Computed properties of In4SnO8 (C2/m)

The starting structure is that of Ga4GeO8 (C2/m), with Ge replaced by Sn and Ga replaced by In.

Method
r2SCAN: meta-GGA DFT (our DFT code), gave the structure
HSE06: hybrid DFT (our DFT code), at the r2SCAN geometry
PBEsol: plane-wave DFT (our DFT code), relaxed for itself

Computing times, on virtual CPUs of a shared AMD EPYC server
Method | k-points | One run
r2SCAN (our DFT code) | 8×8×8 | 2.6 min on 1 CPU
PBEsol (our DFT code) | 8×8×8 | 2.1 min on 1 CPU
LMBJ (VASP) | 8×8×8 | not given
r2SCAN+rVV10 (our DFT code) | 8×8×8 | 59 s on 2 CPUs
HSE06 (our DFT code) | 4×4×4 | 68 s on 2 CPUs
DD-RSH-CAM (our DFT code) | 4×4×4 | 90 s on 2 CPUs
One run is the wall time to compute the 13-atom cell from scratch, at fixed geometry with those k-points, plus any analysis of its bands, orbitals and charges, which differs between methods. One run of DD-RSH-CAM (our DFT code) leaves out the run for its permittivity.

Structure
data_In4SnO8
_symmetry_space_group_name_H-M 'C2/m'
_symmetry_Int_Tables_number 12
_cell_length_a 13.215
_cell_length_b 3.337
_cell_length_c 10.348
_cell_angle_alpha 90
_cell_angle_beta 124.95
_cell_angle_gamma 90
loop_
_atom_site_label
_atom_site_fract_x
_atom_site_fract_y
_atom_site_fract_z
O1 0.1132 0 0.6968
O2 0.4359 0 0.0624
O3 0.3526 0 0.5338
O4 0.152 0 0.2225
In1 0.4618 0 0.2783
In2 0.2421 0 0.6367
Sn1 0 0 0

Properties
Property | Method and value
Band gap (eV) | r2SCAN gives 1.70, HSE06 gives 2.73, PBEsol gives 1.15
Formation energy (eV/atom) | r2SCAN gives −1.759, PBEsol gives −1.581
Volume per atom (Å³) | r2SCAN gives 14.39, PBEsol gives 14.32
Mean static permittivity | r2SCAN gives 10.3
Bulk modulus (GPa) | PBEsol gives 61
Harmonic-mean electron mass (m_e) | r2SCAN gives 0.229, PBEsol gives 0.206

In r2SCAN the valence edge is mainly O p; the conduction edge is mainly In s and O s. The machine-learned potential MACE-MPA-0 disagrees on the bulk modulus, giving 98 GPa. The hybrid DD-RSH-CAM in our DFT code disagrees on the band gap, giving 4.08 eV.

Stability
At 0 K, r2SCAN finds no imaginary vibration at the zone centre.